Relaxed structures: BaPtSi3

One point defect at a time was put into BaPtSi3: Ba vacancy; Si-on-Pt antisite; Si interstitial. The perfect cell has 25 atoms. Its lattice was held, and the atoms relaxed.

BaPtSi3 (I4mm), relaxed in PBEsol (VASP):
{"group": "I4mm", "cell": {"a": 4.384, "c": 9.978}, "sites": [["Ba", "2a", 0, 0, 0.6006], ["Pt", "2a", 0, 0, 0.248], ["Si", "2a", 0, 0, 0.9956], ["Si", "4b", 0, 0.5, 0.3573]]}

A neutral Ba vacancy in BaPtSi3 (I4mm), 25-atom cell, relaxed in PBEsol (VASP):
{"group": "I4", "cell": {"a": 9.802, "c": 9.978}, "sites": [["Ba", "8c", 0.1, 0.2989, 0.9005], ["Pt", "2a", 0, 0, 0.0488], ["Pt", "8c", 0.1015, 0.3008, 0.5474], ["Si", "2a", 0, 0, 0.7955], ["Si", "4b", 0, 0.5, 0.1577], ["Si", "8c", 0.0944, 0.8097, 0.6476], ["Si", "8c", 0.0951, 0.2921, 0.3002], ["Si", "8c", 0.0998, 0.8035, 0.163]]}

A neutral Si-on-Pt antisite in BaPtSi3 (I4mm), 25-atom cell, relaxed in PBEsol (VASP):
{"group": "I4", "cell": {"a": 9.802, "c": 9.978}, "sites": [["Ba", "2a", 0, 0, 0.2014], ["Ba", "8c", 0.0958, 0.2965, 0.7023], ["Pt", "8c", 0.0993, 0.2984, 0.3475], ["Si", "2a", 0, 0, 0.5803], ["Si", "2a", 0, 0, 0.8516], ["Si", "4b", 0, 0.5, 0.4563], ["Si", "8c", 0.0968, 0.2993, 0.0944], ["Si", "8c", 0.1015, 0.7964, 0.456], ["Si", "8c", 0.1052, 0.793, 0.9619]]}

A neutral Si interstitial in BaPtSi3 (I4mm), 25-atom cell, relaxed in PBEsol (VASP):
26
Lattice="2.1918 -6.5753 4.9889 -2.1918 6.5753 4.9889 -6.5753 -2.1918 -4.9889" pbc="T T T"
Si -6.589 -0.045 -1.375
Si -4.437 -2.237 -1.322
Si -4.434 -4.377 0.041
Si -4.368 -0.159 0.134
Si -0.169 -0.061 0.15
Ba -2.197 -2.243 1.013
Ba -6.601 -2.07 1.008
Ba -2.277 2.142 1.087
Ba -6.608 2.154 1.089
Pt -0.036 -4.461 2.537
Pt -4.475 -4.445 2.507
Pt -4.452 -0.028 2.588
Pt -0.047 -0.049 2.59
Pt -4.41 4.361 2.663
Si -2.158 -5.084 3.468
Si -5.045 -2.173 3.529
Si -2.233 -0.059 3.646
Si 0 -6.616 3.675
Si -0.049 -2.248 3.654
Si -6.677 0.051 3.665
Si -4.438 2.141 3.68
Si -2.222 4.329 3.669
Si -2.949 -2.995 3.776
Si -2.268 2.14 5.023
Si -1.884 -1.912 5.357
Ba -4.457 -0.165 5.946
